Relaxed structures: CdS

In CdS, one Cd atom in 18 (site 6 of 6) was replaced by In or Hg. All runs used one cell of 36 atoms, in which the atoms and the lattice relaxed.

CdS (Cm), relaxed in r2SCAN:
{"group": "Cm", "cell": {"a": 7.203, "b": 4.159, "c": 20.481, "beta": 96.74}, "sites": [["Cd", "2a", 0, 0, 0], ["Cd", "2a", 0.111, 0.5, 0.8332], ["Cd", "2a", 0.1667, 0, 0.5], ["Cd", "2a", 0.2778, 0.5, 0.3335], ["Cd", "2a", 0.389, 0.5, 0.6668], ["Cd", "2a", 0.389, 0, 0.1667], ["S", "2a", 0.0694, 0.5, 0.7081], ["S", "2a", 0.1249, 0, 0.3748], ["S", "2a", 0.2362, 0.5, 0.2082], ["S", "2a", 0.3472, 0, 0.0415], ["S", "2a", 0.3472, 0.5, 0.5415], ["S", "2a", 0.4582, 0.5, 0.8748]]}

CdS (Cm), relaxed in r2SCAN+rVV10:
{"group": "Cm", "cell": {"a": 7.169, "b": 4.139, "c": 20.388, "beta": 96.74}, "sites": [["Cd", "2a", 0.111, 0.5, 0.8333], ["Cd", "2a", 0.1667, 0, 0.5], ["Cd", "2a", 0.2777, 0.5, 0.3334], ["Cd", "2a", 0.389, 0.5, 0.6667], ["Cd", "2a", 0.389, 0, 0.1667], ["Cd", "2a", 0.5, 0.5, 0], ["S", "2a", 0.0694, 0.5, 0.7081], ["S", "2a", 0.1249, 0, 0.3748], ["S", "2a", 0.2362, 0.5, 0.2082], ["S", "2a", 0.3472, 0, 0.0415], ["S", "2a", 0.3472, 0.5, 0.5415], ["S", "2a", 0.4582, 0.5, 0.8748]]}

In substituting for Cd (site 6 of 6) in CdS (Cm), 1 in 18, relaxed in r2SCAN:
36
Lattice="0.0002 7.2285 -0.0003 -6.2597 3.614 -0.0006 -2.085 1.2038 20.4033" pbc="T T T"
Cd 0 0 0.001
Cd -2.086 3.614 0.003
Cd -4.173 7.228 0
S -6.259 6.023 0.836
S -2.086 6.024 0.836
S -4.174 9.637 0.836
Cd -6.254 6.02 3.379
Cd -2.085 6.028 3.379
Cd -4.176 9.634 3.379
S -2.085 1.209 4.235
S -4.167 4.815 4.234
S -6.263 8.429 4.234
Cd -4.192 4.83 6.764
Cd -6.239 8.444 6.764
Cd -2.085 8.41 6.764
S -6.259 3.613 7.64
S -4.172 7.228 7.64
S -2.085 3.613 7.662
Cd -6.259 3.614 10.177
In -2.086 3.614 10.199
Cd -4.173 7.228 10.177
S -2.086 1.225 11.059
S -4.155 4.808 11.058
S -6.277 8.422 11.058
Cd -2.086 1.207 13.66
Cd -4.169 4.817 13.66
Cd -6.262 8.431 13.66
S -6.256 6.021 14.456
S -2.086 6.026 14.457
S -4.175 9.636 14.456
Cd -4.174 2.409 17.027
Cd -6.258 6.023 17.026
Cd -2.086 6.024 17.027
S -2.086 1.205 17.847
S -4.172 4.818 17.849
S -6.26 8.432 17.847

In substituting for Cd (site 6 of 6) in CdS (Cm), 1 in 18, relaxed in PBEsol:
36
Lattice="0.0002 7.161 -0.0004 -6.2013 3.5803 -0.0008 -2.0652 1.1924 20.2253" pbc="T T T"
Cd 0 0 0.002
Cd -2.067 3.58 0.004
Cd -4.134 7.161 0.001
S -6.2 5.967 0.83
S -2.067 5.968 0.83
S -4.134 9.547 0.829
Cd -6.195 5.964 3.35
Cd -2.065 5.972 3.35
Cd -4.137 9.544 3.35
S -2.065 1.198 4.196
S -4.127 4.77 4.196
S -6.204 8.351 4.195
Cd -4.153 4.785 6.703
Cd -2.066 8.331 6.703
Cd -6.18 8.365 6.702
S -6.2 3.58 7.57
S -2.066 3.58 7.582
S -4.133 7.16 7.57
Cd -6.201 3.58 10.084
In -2.067 3.58 10.108
Cd -4.134 7.161 10.084
S -2.067 1.203 10.967
S -4.125 4.769 10.967
S -6.209 8.349 10.966
Cd -2.066 1.197 13.541
Cd -4.129 4.771 13.54
Cd -6.204 8.351 13.54
S -6.197 5.965 14.333
S -2.066 5.97 14.333
S -4.136 9.546 14.333
Cd -4.134 2.387 16.879
Cd -6.199 5.966 16.879
Cd -2.067 5.968 16.879
S -2.066 1.194 17.694
S -4.133 4.773 17.696
S -6.201 8.354 17.694

In substituting for Cd (site 6 of 6) in CdS (Cm), 1 in 18, relaxed in r2SCAN+rVV10:
36
Lattice="0.0003 7.194 -0.0003 -6.2297 3.5967 -0.0007 -2.075 1.198 20.3067" pbc="T T T"
Cd 0 0 0
Cd -2.076 3.597 0.003
Cd -4.153 7.194 0
S -6.229 5.994 0.831
S -2.076 5.996 0.831
S -4.153 9.591 0.831
Cd -6.223 5.991 3.363
Cd -2.075 6 3.363
Cd -4.157 9.588 3.362
S -2.075 1.204 4.214
S -4.146 4.792 4.213
S -6.233 8.389 4.213
Cd -4.171 4.806 6.732
Cd -6.209 8.403 6.731
Cd -2.075 8.37 6.732
S -6.229 3.596 7.605
S -2.075 3.596 7.624
S -4.152 7.193 7.605
Cd -6.23 3.597 10.13
Cd -4.153 7.194 10.13
In -2.076 3.597 10.15
S -2.076 1.218 11.008
S -4.136 4.786 11.008
S -6.246 8.383 11.008
Cd -2.076 1.202 13.596
Cd -4.149 4.794 13.595
Cd -6.232 8.39 13.595
S -6.226 5.993 14.388
S -2.076 5.997 14.389
S -4.155 9.59 14.388
Cd -4.154 2.398 16.946
Cd -6.228 5.994 16.946
Cd -2.076 5.995 16.946
S -2.076 1.199 17.763
S -4.152 4.795 17.765
S -6.23 8.392 17.762

In substituting for Cd (site 6 of 6) in CdS (Cm), 1 in 18, relaxed in HSE06:
36
Lattice="0 7.2381 0.0001 -6.2684 3.619 0.0001 -2.0898 1.2065 20.4321" pbc="T T T"
Cd 0 0 0.002
Cd -2.089 3.619 0.005
Cd -4.179 7.238 0.003
S -4.179 2.412 0.838
S -6.268 6.031 0.839
S -2.089 6.032 0.838
Cd -6.264 6.029 3.387
Cd -2.089 6.036 3.386
Cd -4.183 9.649 3.386
S -2.089 1.211 4.241
S -4.175 4.823 4.241
S -6.273 8.442 4.241
Cd -4.199 4.837 6.775
Cd -2.09 8.421 6.775
Cd -6.248 8.456 6.775
S -6.268 3.619 7.65
S -4.179 7.238 7.65
S -2.09 3.619 7.678
Cd -6.269 3.619 10.19
In -2.089 3.619 10.212
Cd -4.179 7.238 10.19
S -2.09 1.234 11.071
S -4.155 4.812 11.071
S -6.292 8.431 11.071
Cd -2.09 1.21 13.679
Cd -4.176 4.824 13.678
Cd -6.272 8.443 13.679
S -6.266 6.03 14.478
S -2.09 6.035 14.478
S -4.182 9.649 14.478
Cd -4.18 2.413 17.051
Cd -6.268 6.031 17.051
Cd -2.09 6.033 17.051
S -2.09 1.207 17.874
S -4.179 4.825 17.876
S -6.269 8.444 17.874

Hg substituting for Cd (site 6 of 6) in CdS (Cm), 1 in 18, relaxed in r2SCAN:
36
Lattice="-0.0001 7.2066 0.0002 -6.2412 3.6033 0.0003 -2.0811 1.2015 20.3509" pbc="T T T"
Cd 0 0 0.001
Cd -2.081 3.603 0.001
Cd -4.161 7.207 0.002
S -4.161 2.402 0.844
S -6.241 6.006 0.844
S -2.081 6.005 0.844
Cd -4.16 2.402 3.391
Cd -6.241 6.006 3.391
Cd -2.08 6.005 3.391
S -4.161 4.805 4.234
S -6.24 8.408 4.234
S -2.08 8.407 4.234
Cd -4.164 4.806 6.782
Cd -6.238 8.41 6.782
Cd -2.081 8.404 6.782
S -6.242 3.604 7.623
S -2.081 3.604 7.607
S -4.161 7.207 7.623
Cd -6.241 3.604 10.167
Hg -2.081 3.603 10.178
Cd -4.161 7.207 10.167
S -4.178 4.814 11.03
S -6.224 8.418 11.03
S -2.081 8.388 11.03
Cd -2.081 1.202 13.577
Cd -4.161 4.804 13.577
Cd -6.242 8.408 13.577
S -4.161 2.403 14.414
S -6.242 6.006 14.414
S -2.081 6.005 14.414
Cd -4.162 2.403 16.961
Cd -6.243 6.007 16.961
Cd -2.082 6.006 16.961
S -2.082 1.202 17.805
S -4.162 4.805 17.805
S -6.242 8.409 17.805

Hg substituting for Cd (site 6 of 6) in CdS (Cm), 1 in 18, relaxed in PBEsol:
36
Lattice="-0.0001 7.1398 0.0002 -6.1833 3.57 0.0005 -2.0623 1.1907 20.1702" pbc="T T T"
Cd 0 0 0.001
Cd -2.061 3.57 0.001
Cd -4.122 7.14 0.002
S -4.122 2.38 0.837
S -2.061 5.95 0.837
S -6.184 5.95 0.837
Cd -4.121 2.38 3.361
Cd -6.183 5.95 3.361
Cd -2.06 5.949 3.361
S -2.06 1.189 4.196
S -4.122 4.76 4.197
S -6.182 8.33 4.197
Cd -4.126 4.762 6.721
Cd -6.181 8.332 6.721
Cd -2.062 8.327 6.721
S -2.062 3.57 7.541
S -6.184 3.57 7.557
S -4.123 7.14 7.557
Cd -6.184 3.57 10.078
Hg -2.061 3.57 10.087
Cd -4.123 7.14 10.078
S -4.138 4.769 10.933
S -6.168 8.339 10.933
S -2.062 8.312 10.933
Cd -2.062 1.19 13.456
Cd -4.123 4.76 13.456
Cd -6.184 8.33 13.456
S -4.122 2.381 14.287
S -2.062 5.949 14.287
S -6.185 5.951 14.287
Cd -4.124 2.381 16.81
Cd -6.186 5.951 16.811
Cd -2.063 5.951 16.81
S -2.063 1.191 17.647
S -4.125 4.761 17.647
S -6.185 8.331 17.648

Hg substituting for Cd (site 6 of 6) in CdS (Cm), 1 in 18, relaxed in r2SCAN+rVV10:
36
Lattice="-0.0001 7.172 0.0002 -6.2112 3.5861 0.0003 -2.0713 1.1958 20.2554" pbc="T T T"
Cd 0 0 0.001
Cd -2.071 3.586 0.001
Cd -4.141 7.172 0.002
S -4.141 2.391 0.84
S -6.212 5.977 0.84
S -2.071 5.977 0.84
Cd -4.14 2.391 3.375
Cd -6.211 5.977 3.375
Cd -2.07 5.976 3.375
S -2.07 1.194 4.214
S -4.141 4.781 4.214
S -6.21 8.367 4.215
Cd -4.144 4.783 6.75
Cd -6.209 8.369 6.75
Cd -2.071 8.364 6.75
S -6.212 3.586 7.588
S -2.071 3.586 7.572
S -4.142 7.172 7.588
Cd -6.212 3.586 10.119
Hg -2.071 3.586 10.131
Cd -4.141 7.172 10.119
S -4.158 4.791 10.978
S -2.071 8.348 10.978
S -6.195 8.377 10.979
Cd -2.071 1.197 13.512
Cd -4.14 4.781 13.513
Cd -6.213 8.367 13.513
S -4.141 2.391 14.346
S -6.212 5.977 14.347
S -2.071 5.976 14.346
Cd -4.142 2.392 16.881
Cd -6.213 5.978 16.881
Cd -2.072 5.977 16.881
S -2.072 1.196 17.722
S -4.143 4.782 17.721
S -6.212 8.368 17.722

Hg substituting for Cd (site 6 of 6) in CdS (Cm), 1 in 18, relaxed in HSE06:
36
Lattice="0 7.2153 0 -6.2486 3.6077 0 -2.0829 1.2025 20.3771" pbc="T T T"
Cd 0 0 0.001
Cd -2.083 3.608 0.001
Cd -4.166 7.215 0.001
S -4.166 2.405 0.845
S -6.249 6.013 0.845
S -2.083 6.013 0.845
Cd -4.166 2.405 3.396
Cd -6.249 6.013 3.396
Cd -2.083 6.013 3.396
S -2.083 1.202 4.241
S -4.166 4.81 4.241
S -6.248 8.418 4.241
Cd -4.168 4.812 6.792
Cd -6.246 8.419 6.792
Cd -2.083 8.415 6.792
S -6.249 3.608 7.634
S -2.083 3.608 7.623
S -4.166 7.215 7.634
Cd -6.249 3.608 10.181
Hg -2.083 3.608 10.191
Cd -4.166 7.215 10.181
S -4.178 4.817 11.041
S -6.237 8.425 11.041
S -2.083 8.404 11.041
Cd -2.083 1.204 13.593
Cd -4.165 4.81 13.593
Cd -6.25 8.417 13.593
S -4.166 2.405 14.431
S -6.249 6.013 14.431
S -2.083 6.013 14.431
Cd -4.166 2.405 16.981
Cd -6.249 6.013 16.981
Cd -2.083 6.013 16.981
S -2.083 1.202 17.827
S -4.166 4.81 17.827
S -6.248 8.418 17.827
